Relaxed structures: Pb2SSe

In Pb2SSe, every Pb atom was replaced by Ge, Cd, Sn or Hg. Each began in the structure of Pb2SSe, and the atoms and the lattice relaxed within its symmetry.

Cd2SSe (P4/nmm), relaxed in PBEsol (VASP):
{"group": "P4/nmm", "origin": 2, "cell": {"a": 3.91, "c": 11.058}, "sites": [["Cd", "2c", 0.25, 0.25, 0.3812], ["Cd", "2c", 0.25, 0.25, 0.8661], ["S", "2c", 0.25, 0.25, 0.6214], ["Se", "2c", 0.25, 0.25, 0.1275]]}

Sn2SSe (P4/nmm), unstable to distortion according to a learned potential, relaxed in PBEsol (VASP):
{"group": "P4/nmm", "origin": 2, "cell": {"a": 4.138, "c": 11.688}, "sites": [["S", "2c", 0.25, 0.25, 0.6234], ["Se", "2c", 0.25, 0.25, 0.126], ["Sn", "2c", 0.25, 0.25, 0.38], ["Sn", "2c", 0.25, 0.25, 0.8689]]}

Hg2SSe (P4/nmm), held on the lattice of Pb2SSe, relaxed in PBEsol (VASP):
{"group": "P4/nmm", "origin": 2, "cell": {"a": 4.243, "c": 12.028}, "sites": [["Hg", "2c", 0.25, 0.25, 0.3888], ["Hg", "2c", 0.25, 0.25, 0.8223], ["S", "2c", 0.25, 0.25, 0.595], ["Se", "2c", 0.25, 0.25, 0.1719]]}
